Si4GeC (Pm)

This crystal was derived from Si2C (Pm; itself made from Si by substitution) by replacing 50% of the C by Ge in an ordered pattern.

The geometry is from PBEsol (VASP, 520 eV cutoff) under symmetry constraints. Values from the machine-learned potential PET-MAD-S 1.6 follow a separate relaxation.

Computing times, on virtual CPUs of a shared server
Method | k-points | One run
PBEsol (VASP) | 5×11×4 | not given
MS2 (GPAW) | 5×11×4 | 2.9 min on 8 CPUs
PET-MAD-S 1.6 | n/a | under 1 s on 1 CPU
One run is the wall time to compute the 12-atom cell from scratch, at fixed geometry with those k-points, plus any analysis of its bands, orbitals and charges, which differs between methods.

The density of states is a broadened average over interpolated bands, and can be 20% or more from the value at the Fermi level itself. The formation energy's elemental references include diamond-cubic C.

The crystal is monoclinic (Pm). Its primitive cell in extended XYZ format, in Å:
12
Lattice="7.337 0 0.8091 0 3.2671 0 1.2416 0 8.252" pbc="T T T"
Ge 3.762 1.634 6.117
Ge 1.455 0 4.279
C 2.814 0 6.878
C 1.375 0 6.331
Si 6.661 0 4.057
Si 6.067 1.634 5.687
Si 5.271 1.634 1.114
Si 3.682 0 1.85
Si 7.679 1.634 7.368
Si 3.185 1.634 3.681
Si 1.586 0 0.557
Si 7.313 1.634 2.322

At 0 K, PET-MAD-S 1.6 finds almost no stiffness against one strain. In PBEsol it is unstable against its elements.

Method | Formation energy (eV/atom) | Volume per atom (Å³) | Density of states within 0.4 eV of E_F (states/eV per atom)
PBEsol | 0.359 | 16.21 | 0.23
PET-MAD-S 1.6 | 0.476 | 16.52 | n/a

It has no band gap in PBEsol, and the states at the Fermi level are mainly Si p. The tight-binding model GFN1-xTB disagrees on the volume per atom, giving 17.86 Å³.